Relaxed structures: WGeSi

In WGeSi, one Ge atom in 15 (site 2 of 5) was replaced by Al or Ga. All runs used one cell of 45 atoms, in which the atoms and the lattice relaxed.

Al substituting for Ge (site 2 of 5) in WGeSi (Cm), 1 in 15, relaxed in r2SCAN:
45
Lattice="3.9975 6.9282 0.0005 -3.9975 6.9282 -0.0005 -3.9962 0 11.547" pbc="T T T"
Si -1.309 2.311 -0.001
Si -1.312 6.928 0.002
Si -1.309 11.546 -0.001
W -0.035 2.31 2.293
Ge -1.321 4.618 2.301
Si 1.303 4.619 2.303
Si -2.697 6.928 2.304
W -0.032 6.928 2.298
Ge 2.672 6.928 2.302
Ge -1.321 9.239 2.301
Si 1.303 9.237 2.303
W -0.035 11.547 2.293
Si -1.294 2.299 4.597
Ge -2.679 4.616 4.624
W 0.018 4.616 4.588
W -3.968 6.928 4.577
Si -1.296 6.928 4.587
Ge -2.679 9.24 4.624
W 0.018 9.24 4.588
Si -1.294 11.557 4.597
Ge 1.323 6.928 4.659
Ge -2.663 2.279 6.929
Ge -2.734 6.928 6.931
Ge -2.663 11.577 6.929
W -3.991 4.59 6.952
Ge -1.324 4.62 6.965
Al -5.334 6.928 6.962
W -0.038 6.928 6.953
Ge -1.324 9.236 6.965
W -3.991 9.266 6.952
Si -5.284 4.633 9.227
Si -6.689 6.928 9.24
Si -1.293 6.928 9.24
Si -5.284 9.223 9.227
W -4.016 2.312 9.271
Si -2.692 4.614 9.272
W -4 6.928 9.281
Si -2.692 9.242 9.272
W -4.016 11.544 9.271
Ge -2.667 2.309 11.517
W -3.979 4.617 11.533
W -7.973 6.928 11.529
Ge -2.669 6.928 11.518
W -3.979 9.239 11.533
Ge -2.667 11.548 11.517

Al substituting for Ge (site 2 of 5) in WGeSi (Cm), 1 in 15, relaxed in PBE:
45
Lattice="4.0352 6.971 0.0005 -4.0352 6.971 -0.0005 -4.0336 0 11.6162" pbc="T T T"
Si -1.32 2.325 0
Si -1.324 6.971 0.003
Si -1.32 11.617 0
W -0.039 2.324 2.307
Ge -1.338 4.646 2.314
Si 1.314 4.648 2.316
Si -2.723 6.971 2.317
W -0.036 6.971 2.311
Ge 2.693 6.971 2.316
Ge -1.338 9.296 2.314
Si 1.314 9.294 2.316
W -0.039 11.618 2.307
Si -1.305 2.315 4.623
W 0.021 4.645 4.614
W -4.004 6.971 4.604
Si -1.307 6.971 4.613
W 0.021 9.297 4.614
Si -1.305 11.627 4.623
Ge -2.701 4.645 4.652
Ge 1.34 6.971 4.686
Ge -2.701 9.297 4.652
Ge -2.688 2.295 6.97
W -4.03 4.619 6.996
Ge -1.338 4.649 7.007
Al -5.385 6.971 7.005
Ge -2.76 6.971 6.973
W -0.037 6.971 6.997
W -4.03 9.323 6.996
Ge -1.338 9.293 7.007
Ge -2.688 11.647 6.97
W -4.056 2.327 9.328
Si -2.716 4.643 9.328
Si -5.335 4.66 9.283
Si -6.75 6.971 9.297
W -4.041 6.971 9.338
Si -1.306 6.971 9.295
Si -5.335 9.282 9.283
Si -2.716 9.299 9.328
W -4.056 11.615 9.328
Ge -2.688 2.323 11.585
W -4.013 4.646 11.601
W -8.045 6.971 11.597
Ge -2.69 6.971 11.586
W -4.013 9.296 11.601
Ge -2.688 11.619 11.585

Ga substituting for Ge (site 2 of 5) in WGeSi (Cm), 1 in 15, relaxed in r2SCAN:
45
Lattice="3.9983 6.9298 0.0005 -3.9983 6.9298 -0.0005 -3.9968 0 11.5489" pbc="T T T"
Si -1.309 2.311 -0.001
Si -1.311 6.93 0.002
Si -1.309 11.549 -0.001
W -0.034 2.311 2.294
Ge -1.321 4.619 2.302
Si 1.303 4.62 2.304
Si -2.696 6.93 2.304
W -0.032 6.93 2.295
Ge 2.674 6.93 2.302
Ge -1.321 9.24 2.302
Si 1.303 9.239 2.304
W -0.034 11.549 2.294
Si -1.293 2.301 4.597
Ge -2.681 4.618 4.625
W 0.019 4.619 4.59
W -3.969 6.93 4.575
Si -1.296 6.93 4.588
Ge 1.321 6.93 4.65
Ge -2.681 9.242 4.625
W 0.019 9.241 4.59
Si -1.293 11.558 4.597
Ge -2.666 2.29 6.931
Ge -2.722 6.93 6.932
Ge -2.666 11.57 6.931
W -3.994 4.593 6.954
Ge -1.324 4.622 6.966
Ga -5.337 6.93 6.963
W -0.04 6.93 6.953
Ge -1.324 9.237 6.966
W -3.994 9.267 6.954
Si -5.284 4.631 9.231
Si -1.293 6.93 9.241
Si -5.284 9.228 9.231
W -4.015 2.311 9.271
Si -2.694 4.616 9.272
Si -6.692 6.93 9.25
W -4.002 6.93 9.284
Si -2.694 9.243 9.272
W -4.015 11.549 9.271
Ge -2.668 2.309 11.519
W -3.979 4.618 11.535
W -7.975 6.93 11.533
Ge -2.669 6.93 11.52
W -3.979 9.242 11.535
Ge -2.668 11.55 11.519

Ga substituting for Ge (site 2 of 5) in WGeSi (Cm), 1 in 15, relaxed in PBE:
45
Lattice="4.0366 6.9729 0.0005 -4.0366 6.9729 -0.0005 -4.0351 0 11.6189" pbc="T T T"
Si -1.32 2.325 0
Si -1.322 6.973 0.002
Si -1.32 11.621 0
W -0.039 2.325 2.307
Ge -1.338 4.648 2.315
Si 1.314 4.649 2.317
Si -2.723 6.973 2.317
W -0.037 6.973 2.308
Ge 2.695 6.973 2.315
Ge -1.338 9.298 2.315
Si 1.314 9.297 2.317
W -0.039 11.62 2.307
Si -1.304 2.316 4.622
W 0.022 4.648 4.616
W -4.004 6.973 4.601
Si -1.308 6.973 4.614
W 0.022 9.298 4.616
Si -1.304 11.629 4.622
Ge -2.704 4.646 4.654
Ge 1.337 6.973 4.677
Ge -2.704 9.299 4.654
Ge -2.692 2.305 6.972
W -4.034 4.621 6.998
Ge -1.338 4.651 7.009
Ga -5.389 6.973 7.007
Ge -2.748 6.973 6.973
W -0.042 6.973 6.998
W -4.034 9.325 6.998
Ge -1.338 9.295 7.009
Ge -2.692 11.641 6.972
W -4.056 2.325 9.329
Si -2.719 4.645 9.33
Si -5.335 4.659 9.288
Si -6.755 6.973 9.309
W -4.043 6.973 9.343
Si -1.307 6.973 9.297
Si -5.335 9.287 9.288
Si -2.719 9.301 9.33
W -4.056 11.62 9.329
Ge -2.69 2.323 11.588
W -4.014 4.647 11.604
W -8.049 6.973 11.602
Ge -2.69 6.973 11.589
W -4.014 9.299 11.604
Ge -2.69 11.622 11.588
